Relaxed structures: Li2CaMgCl6

In Li2CaMgCl6, every Cl atom was replaced by F, Br or I. Each began in the structure of Li2CaMgCl6, and the atoms and the lattice relaxed within its symmetry.

Li2CaMgCl6 (R3), relaxed in PBEsol+D3(BJ) (Quantum ESPRESSO):
{"group": "R3", "cell": {"a": 6.335, "c": 17.416}, "sites": [["Ca", "3a", 0, 0, 0.1982], ["Cl", "9b", 0.0015, 0.3258, 0.0963], ["Cl", "9b", 0.0159, 0.6374, 0.2677], ["Li", "3a", 0, 0, 0.0045], ["Li", "3a", 0, 0, 0.5002], ["Mg", "3a", 0, 0, 0.6931]]}

Li2CaMgCl6 (R3), relaxed in HSE06 (VASP):
{"group": "R3", "cell": {"a": 6.497, "c": 17.896}, "sites": [["Ca", "3a", 0, 0, 0.8026], ["Cl", "9b", 0.0043, 0.3445, 0.5692], ["Cl", "9b", 0.0427, 0.687, 0.0633], ["Li", "3a", 0, 0, 0.0007], ["Li", "3a", 0, 0, 0.5044], ["Mg", "3a", 0, 0, 0.3069]]}

Li2CaMgCl6 (R3), relaxed in vdW-DF (SIESTA):
{"group": "R3", "cell": {"a": 6.66, "c": 18.195}, "sites": [["Ca", "3a", 0, 0, 0.1987], ["Cl", "9b", 0.0137, 0.3408, 0.7641], ["Cl", "9b", 0.019, 0.7087, 0.6026], ["Li", "3a", 0, 0, 0.4957], ["Li", "3a", 0, 0, 0.9998], ["Mg", "3a", 0, 0, 0.694]]}

Li2CaMgF6 (R3), relaxed in HSE06 (VASP):
{"group": "R3", "cell": {"a": 5.223, "c": 14.346}, "sites": [["Ca", "3a", 0, 0, 0.795], ["F", "9b", 0.0025, 0.3409, 0.5686], ["F", "9b", 0.0587, 0.7022, 0.06], ["Li", "3a", 0, 0, 0.0085], ["Li", "3a", 0, 0, 0.5188], ["Mg", "3a", 0, 0, 0.3038]]}

Li2CaMgF6 (R3), relaxed in vdW-DF (SIESTA):
{"group": "R3", "cell": {"a": 5.379, "c": 14.655}, "sites": [["Ca", "3a", 0, 0, 0.2056], ["F", "9b", 0.0108, 0.3386, 0.7648], ["F", "9b", 0.0253, 0.6347, 0.2722], ["Li", "3a", 0, 0, 0.4836], ["Li", "3a", 0, 0, 0.9912], ["Mg", "3a", 0, 0, 0.6968]]}

Li2CaMgBr6 (R3), relaxed in vdW-DF (SIESTA):
{"group": "R3", "cell": {"a": 7.086, "c": 19.396}, "sites": [["Br", "9b", 0.0044, 0.3258, 0.9031], ["Br", "9b", 0.0373, 0.6832, 0.0649], ["Ca", "3a", 0, 0, 0.8038], ["Li", "3a", 0, 0, 0.4998], ["Li", "3a", 0, 0, 0.9974], ["Mg", "3a", 0, 0, 0.307]]}

Li2CaMgI6 (R3), relaxed in PBEsol+D3(BJ) (Quantum ESPRESSO):
{"group": "R3", "cell": {"a": 7.234, "c": 20.076}, "sites": [["Ca", "3a", 0, 0, 0.1911], ["I", "9b", 0.0062, 0.3345, 0.0957], ["I", "9b", 0.0072, 0.6436, 0.267], ["Li", "3a", 0, 0, 0.0112], ["Li", "3a", 0, 0, 0.5085], ["Mg", "3a", 0, 0, 0.6892]]}

Li2CaMgI6 (R3), relaxed in r2SCAN (GPAW):
{"group": "R3", "cell": {"a": 7.523, "c": 20.812}, "sites": [["Ca", "3a", 0, 0, 0.8084], ["I", "9b", 0.0033, 0.3416, 0.5698], ["I", "9b", 0.0297, 0.679, 0.0649], ["Li", "3a", 0, 0, 0.4955], ["Li", "3a", 0, 0, 0.9935], ["Mg", "3a", 0, 0, 0.3101]]}

Li2CaMgI6 (R3), relaxed in HSE06 (VASP):
{"group": "R3", "cell": {"a": 7.505, "c": 20.727}, "sites": [["Ca", "3a", 0, 0, 0.8079], ["I", "9b", 0.0041, 0.3419, 0.5703], ["I", "9b", 0.0328, 0.6814, 0.065], ["Li", "3a", 0, 0, 0.495], ["Li", "3a", 0, 0, 0.9932], ["Mg", "3a", 0, 0, 0.3099]]}

Li2CaMgI6 (R3), relaxed in vdW-DF (SIESTA):
{"group": "R3", "cell": {"a": 7.688, "c": 21.16}, "sites": [["Ca", "3a", 0, 0, 0.8077], ["I", "9b", 0.0027, 0.3272, 0.9034], ["I", "9b", 0.0299, 0.6791, 0.0656], ["Li", "3a", 0, 0, 0.4945], ["Li", "3a", 0, 0, 0.9936], ["Mg", "3a", 0, 0, 0.3089]]}

Li2CaMgBr6 (R3), held on the lattice of Li2CaMgCl6, relaxed in PBEsol (VASP):
{"group": "R3", "cell": {"a": 6.427, "c": 17.667}, "sites": [["Br", "9b", 0.0068, 0.3492, 0.2387], ["Br", "9b", 0.0428, 0.7083, 0.068], ["Ca", "3a", 0, 0, 0.8035], ["Li", "3a", 0, 0, 0.4922], ["Li", "3a", 0, 0, 0.9874], ["Mg", "3a", 0, 0, 0.3086]]}

Li2CaMgBr6 (R3), held on the lattice of Li2CaMgCl6, relaxed in HSE06 (VASP):
{"group": "R3", "cell": {"a": 6.498, "c": 17.896}, "sites": [["Br", "9b", 0.0046, 0.6282, 0.2661], ["Br", "9b", 0.0119, 0.3379, 0.0949], ["Ca", "3a", 0, 0, 0.1964], ["Li", "3a", 0, 0, 0.011], ["Li", "3a", 0, 0, 0.5063], ["Mg", "3a", 0, 0, 0.6914]]}

Li2CaMgBr6 (R3), held on the lattice of Li2CaMgCl6, relaxed in vdW-DF (SIESTA):
{"group": "R3", "cell": {"a": 6.66, "c": 18.193}, "sites": [["Br", "9b", 0.0029, 0.3453, 0.2382], ["Br", "9b", 0.0409, 0.7027, 0.0676], ["Ca", "3a", 0, 0, 0.8029], ["Li", "3a", 0, 0, 0.4941], ["Li", "3a", 0, 0, 0.9893], ["Mg", "3a", 0, 0, 0.3081]]}
